Crystal record: NbRu6Al5 (Immm)

The starting structure is a calculated one from the Alexandria database (agm006075369).

How was it computed?
r2SCAN: meta-GGA DFT (our DFT code), gave the structure
HSE06: hybrid DFT (our DFT code), at the r2SCAN geometry
PBEsol: plane-wave DFT (our DFT code), relaxed for itself
MACE-MPA-0: machine-learned potential, relaxed for itself

Computing times, on virtual CPUs of a shared AMD EPYC server
Method | k-points | One run
r2SCAN (our DFT code) | 8×8×8 | 2.1 min on 1 CPU
r2SCAN (VASP) | 8×8×8 | not given
PBEsol (our DFT code) | 8×8×8 | 81 s on 1 CPU
r2SCAN+SOC (our DFT code) | 8×8×8 | 3.3 min on 4 CPUs
HSE06 (our DFT code) | 8×8×8 | 2.2 min on 16 CPUs
MACE-MPA-0 | n/a | under 1 s on 1 CPU
One run is the wall time to compute the 12-atom cell from scratch, at fixed geometry with those k-points, plus any analysis of its bands, orbitals and charges, which differs between methods.

HSE06 tends to make a metal's bands too wide and its moments too large, so a GGA is often nearer to measurement. The density of states is a broadened average over interpolated bands, and can be 20% or more from the value at the Fermi level itself.

What does the calculation predict?
Property | r2SCAN | HSE06 | PBEsol | MACE-MPA-0
Formation energy (eV/atom) | −0.737 | n/a | −0.644 | −0.657
Volume per atom (Å³) | 13.70 | n/a | 13.58 | 14.14
Bulk modulus (GPa) | n/a | n/a | 229 | 216
Density of states within 0.4 eV of E_F (states/eV per atom) | 0.63 | 0.47 | 0.66 | n/a
Shear modulus (GPa) | n/a | n/a | 113 | 121
Debye temperature from elasticity (K) | n/a | n/a | 508 | 526

It has no band gap in r2SCAN, and the states at the Fermi level are mainly Ru d. It has none in HSE06 either.

What is known of its stability?
At 0 K, PBEsol finds no imaginary vibration at the zone centre.

Where are the atoms?
The crystal is orthorhombic (Immm). Its primitive cell in POSCAR format:
NbRu6Al5
1.0
-4.2711 0 0
0 6.0311 0
2.1355 -3.0156 -6.3831
Al Nb Ru
5 1 6
Direct
0 0.5 0
0.6683 0.6683 0.3365
0.3317 0.3317 0.6635
0.3352 0.8352 0.6703
0.6648 0.1648 0.3297
0 0 0
0.5 0.7424 0
0.5 0.2576 0
0.8315 0.0852 0.663
0.1685 0.9148 0.337
0.8315 0.5779 0.663
0.1685 0.4221 0.337